Relaxed structures: La4GeBiTe2

In La4GeBiTe2, one La atom in 16 (next to 1 Bi, 2 Ge and 3 Te) was replaced by Sr, Gd or Hf. All runs used one cell of 32 atoms, in which the atoms and the lattice relaxed.

La4GeBiTe2 (P2/m), relaxed in PBEsol:
{"group": "P2/m", "cell": {"a": 7.818, "b": 4.513, "c": 7.864, "beta": 109.34}, "sites": [["Bi", "1f", 0, 0.5, 0.5], ["Ge", "1a", 0, 0, 0], ["La", "2m", 0.2397, 0, 0.7591], ["La", "2n", 0.2325, 0.5, 0.233], ["Te", "1e", 0.5, 0.5, 0], ["Te", "1g", 0.5, 0, 0.5]]}

La4GeBiTe2 (P2/m), relaxed in HSE06:
{"group": "P2/m", "cell": {"a": 7.93, "b": 4.561, "c": 7.949, "beta": 109.28}, "sites": [["Bi", "1f", 0, 0.5, 0.5], ["Ge", "1a", 0, 0, 0], ["La", "2m", 0.2369, 0, 0.759], ["La", "2n", 0.2302, 0.5, 0.2319], ["Te", "1e", 0.5, 0.5, 0], ["Te", "1g", 0.5, 0, 0.5]]}

Sr substituting for La (next to 1 Bi, 2 Ge and 3 Te) in La4GeBiTe2 (P2/m), 1 in 16, relaxed in PBEsol:
32
Lattice="5.2364 0 7.4333 -7.8376 9.0425 -0.0017 -7.8376 -9.0425 -0.0017" pbc="T T T"
Te -11.759 -2.26 0.001
Te -3.922 -2.261 0.003
Ge -7.836 0.01 0.005
Te -3.915 2.261 0.002
Ge -7.836 4.511 0.005
La -6.628 -2.265 1.723
La -6.623 2.261 1.731
La -6.628 6.787 1.723
Sr -6.59 -6.782 1.761
La -10.328 -4.524 1.786
La -10.34 0 1.795
La -2.49 0.003 1.788
La -10.34 4.522 1.795
Te -5.199 -4.493 3.739
Bi -9.134 -2.264 3.713
Bi -1.297 -2.257 3.714
Te -5.226 0.006 3.709
Bi -9.137 2.261 3.72
Bi -1.316 2.261 3.729
Te -5.226 4.516 3.709
Te -5.199 9.014 3.739
La -0.112 -4.518 5.65
La -7.95 -0.004 5.648
La -0.095 0.007 5.638
La -0.095 4.515 5.638
La -3.811 -6.782 5.708
La -3.821 -2.243 5.693
La -3.814 2.261 5.704
La -3.821 6.765 5.693
Ge -2.634 -4.452 7.38
Te -6.502 2.261 7.423
Ge -2.634 8.973 7.38

Sr substituting for La (next to 1 Bi, 2 Ge and 3 Te) in La4GeBiTe2 (P2/m), 1 in 16, relaxed in r2SCAN:
32
Lattice="5.3451 0 7.5528 -7.987 9.1785 -0.0111 -7.987 -9.1785 -0.0111" pbc="T T T"
Te -11.984 -2.295 -0.013
Te -3.997 -2.295 -0.002
Ge -7.986 0.011 -0.005
Te -3.989 2.295 -0.002
Ge -7.986 4.579 -0.005
La -6.772 -2.3 1.727
La -6.765 2.295 1.739
La -6.772 6.89 1.727
Sr -6.722 -6.884 1.779
La -10.493 -4.594 1.797
La -10.511 0 1.809
La -2.506 0.005 1.808
La -10.511 4.589 1.809
Te -5.294 -4.559 3.79
Bi -9.303 -2.299 3.757
Bi -1.316 -2.29 3.768
Te -5.321 0.005 3.759
Bi -9.306 2.295 3.766
Bi -1.34 2.295 3.786
Te -5.321 4.584 3.759
Te -5.294 9.149 3.79
La -0.135 -4.585 5.738
La -8.122 -0.004 5.727
La -0.116 0.008 5.724
La -0.116 4.581 5.724
La -3.856 -6.884 5.804
La -3.87 -2.279 5.784
La -3.864 2.295 5.798
La -3.87 6.869 5.784
Ge -2.674 -4.518 7.49
Te -6.617 2.295 7.528
Ge -2.674 9.108 7.49

Sr substituting for La (next to 1 Bi, 2 Ge and 3 Te) in La4GeBiTe2 (P2/m), 1 in 16, relaxed in HSE06:
32
Lattice="5.319 0 7.5238 -7.9506 9.1447 -0.0092 -7.9506 -9.1447 -0.0092" pbc="T T T"
Te -11.93 -2.287 -0.011
Te -3.979 -2.286 -0.002
Ge -7.95 0.01 -0.003
Te -3.971 2.286 -0.001
Ge -7.95 4.562 -0.003
La -6.739 -2.292 1.725
La -6.731 2.286 1.738
La -6.739 6.864 1.725
Sr -6.687 -6.859 1.777
La -10.451 -4.577 1.795
La -10.467 0 1.807
La -2.5 0.004 1.804
La -10.467 4.572 1.807
Bi -9.263 -2.29 3.745
Te -5.298 0.004 3.747
Te -5.298 4.568 3.747
Te -5.271 -4.541 3.778
Bi -1.312 -2.282 3.754
Bi -9.265 2.286 3.755
Bi -1.333 2.286 3.771
Te -5.271 9.114 3.778
La -0.134 -4.567 5.714
La -8.085 -0.005 5.705
La -0.114 0.009 5.702
La -0.114 4.564 5.702
La -3.845 -6.859 5.778
La -3.857 -2.27 5.761
La -3.849 2.286 5.775
La -3.857 6.843 5.761
Ge -2.663 -4.504 7.466
Te -6.586 2.286 7.5
Ge -2.663 9.077 7.466

Gd substituting for La (next to 1 Bi, 2 Ge and 3 Te) in La4GeBiTe2 (P2/m), 1 in 16, spin-polarized, relaxed in PBEsol:
32
Lattice="5.2079 0 7.4024 -7.7988 9.0049 0.001 -7.7988 -9.0049 0.001" pbc="T T T"
Ge -7.782 -8.971 0.024
Ge -7.782 -4.536 0.024
Te -11.695 -2.255 0.004
Te -3.896 -2.247 0.003
Te -11.745 2.251 0.043
Te -3.897 2.251 0.002
Gd -6.625 -6.754 1.69
La -6.585 -2.264 1.73
La -6.588 2.251 1.724
La -6.585 6.767 1.73
La -10.288 -4.507 1.791
La -10.295 0.002 1.786
La -2.489 0.004 1.79
La -10.295 4.501 1.786
Te -5.222 -8.948 3.661
Te -5.222 -4.559 3.661
Bi -1.294 -2.256 3.705
Bi -9.092 -2.246 3.706
Te -5.19 -0.008 3.709
Bi -9.09 2.251 3.704
Bi -1.254 2.251 3.679
Te -5.19 4.51 3.709
La -0.092 -4.508 5.628
La -7.891 0.006 5.629
La -0.093 0.001 5.617
La -0.093 4.502 5.617
La -3.797 -6.754 5.681
La -3.799 -2.286 5.681
La -3.799 2.251 5.678
La -3.799 6.789 5.681
Ge -2.594 -0.011 7.398
Ge -2.594 4.513 7.398

Gd substituting for La (next to 1 Bi, 2 Ge and 3 Te) in La4GeBiTe2 (P2/m), 1 in 16, spin-polarized, relaxed in r2SCAN:
32
Lattice="5.3189 0 7.5213 -7.9486 9.1344 -0.0105 -7.9486 -9.1344 -0.0105" pbc="T T T"
Ge -7.932 -9.098 0.013
Ge -7.932 -4.604 0.013
Te -11.918 -2.288 -0.014
Te -3.97 -2.279 -0.003
Te -11.973 2.284 0.028
Te -3.972 2.284 -0.003
Gd -6.779 -6.851 1.684
La -6.726 -2.298 1.736
La -6.73 2.284 1.728
La -6.726 6.865 1.736
La -10.458 -4.573 1.803
La -10.468 0.002 1.797
La -2.509 0.006 1.813
La -10.468 4.565 1.797
Te -5.317 -9.079 3.707
Te -5.317 -4.623 3.707
Bi -9.262 -2.278 3.749
Bi -9.259 2.284 3.746
Bi -1.27 2.284 3.731
Bi -1.313 -2.29 3.76
Te -5.283 -0.007 3.758
Te -5.283 4.574 3.758
La -0.109 -4.575 5.714
La -8.058 0.008 5.704
La -0.109 0 5.701
La -0.109 4.567 5.701
La -3.846 -6.851 5.77
La -3.843 -2.315 5.775
La -3.843 2.284 5.768
La -3.843 6.882 5.775
Ge -2.632 -0.009 7.506
Ge -2.632 4.576 7.506

Hf substituting for La (next to 1 Bi, 2 Ge and 3 Te) in La4GeBiTe2 (P2/m), 1 in 16, relaxed in PBEsol:
32
Lattice="5.1944 0 7.3856 -7.7651 8.9501 -0.0084 -7.7651 -8.9501 -0.0084" pbc="T T T"
Te -11.636 -2.243 -0.005
Te -3.871 -2.232 0.003
Te -3.879 2.238 -0.002
Ge -7.705 -8.806 0.08
Ge -7.705 -4.619 0.08
Te -11.8 2.238 0.114
Hf -6.734 -6.713 1.52
La -6.539 -2.264 1.736
La -6.55 2.238 1.711
La -6.539 6.739 1.736
La -10.246 -4.487 1.786
La -10.249 0.001 1.769
La -2.481 0.012 1.794
La -10.249 4.474 1.769
Te -5.25 -8.802 3.563
Te -5.25 -4.624 3.563
Bi -1.147 2.238 3.61
Bi -1.28 -2.25 3.7
Bi -9.045 -2.225 3.692
Te -5.149 -0.021 3.709
Bi -9.042 2.238 3.682
Te -5.149 4.496 3.709
La -3.791 -6.713 5.637
La -0.067 -4.495 5.621
La -7.832 0.02 5.612
La -0.073 -0.008 5.604
La -0.073 4.483 5.604
La -3.764 -2.324 5.675
La -3.757 2.238 5.651
La -3.764 6.799 5.675
Ge -2.573 -0.032 7.366
Ge -2.573 4.507 7.366

Hf substituting for La (next to 1 Bi, 2 Ge and 3 Te) in La4GeBiTe2 (P2/m), 1 in 16, relaxed in r2SCAN:
32
Lattice="5.3118 0 7.5099 -7.9156 9.0782 -0.0262 -7.9156 -9.0782 -0.0262" pbc="T T T"
Te -11.861 -2.275 -0.032
Te -3.945 -2.264 -0.006
Te -3.957 2.27 -0.01
Ge -7.86 -8.928 0.058
Ge -7.86 -4.689 0.058
Te -12.045 2.27 0.1
Hf -6.917 -6.809 1.466
La -6.677 -2.293 1.741
La -6.693 2.27 1.707
La -6.677 6.833 1.741
La -10.42 -4.553 1.793
La -10.424 0 1.775
La -2.504 0.014 1.819
La -10.424 4.54 1.775
Te -5.326 -8.963 3.63
Te -5.326 -4.654 3.63
Bi -1.143 2.27 3.649
Bi -9.213 -2.256 3.728
Bi -9.209 2.27 3.716
Bi -1.298 -2.284 3.755
Te -5.241 -0.015 3.756
Te -5.241 4.554 3.756
La -3.846 -6.809 5.711
La -0.076 -4.563 5.706
La -7.992 0.024 5.68
La -0.079 -0.01 5.687
La -3.791 2.27 5.734
La -0.079 4.549 5.687
La -3.802 -2.339 5.772
La -3.802 6.878 5.772
Ge -2.604 -0.023 7.473
Ge -2.604 4.563 7.473

Hf substituting for La (next to 1 Bi, 2 Ge and 3 Te) in La4GeBiTe2 (P2/m), 1 in 16, relaxed in HSE06:
32
Lattice="5.281 0 7.4741 -7.8774 9.0422 -0.0206 -7.8774 -9.0422 -0.0206" pbc="T T T"
Te -11.803 -2.265 -0.023
Te -3.926 -2.256 -0.003
Te -3.936 2.261 -0.007
Ge -7.823 -8.9 0.062
Ge -7.823 -4.664 0.062
Te -11.982 2.261 0.107
Hf -6.872 -6.782 1.487
La -6.642 -2.283 1.742
La -6.659 2.261 1.706
La -6.642 6.804 1.742
La -10.375 -4.533 1.794
La -10.374 -0.001 1.774
La -2.498 0.012 1.815
La -10.374 4.522 1.774
Te -5.312 -8.907 3.602
Te -5.312 -4.657 3.602
Bi -1.145 2.261 3.641
Bi -1.294 -2.274 3.74
Bi -9.171 -2.247 3.719
Te -5.218 -0.016 3.744
Bi -9.166 2.261 3.708
Te -5.218 4.537 3.744
La -3.831 -6.782 5.69
La -0.077 -4.543 5.68
La -3.791 -2.331 5.747
La -7.954 0.022 5.659
La -0.081 -0.011 5.664
La -3.779 2.261 5.706
La -0.081 4.532 5.664
La -3.791 6.852 5.747
Ge -2.596 -0.025 7.443
Ge -2.596 4.546 7.443
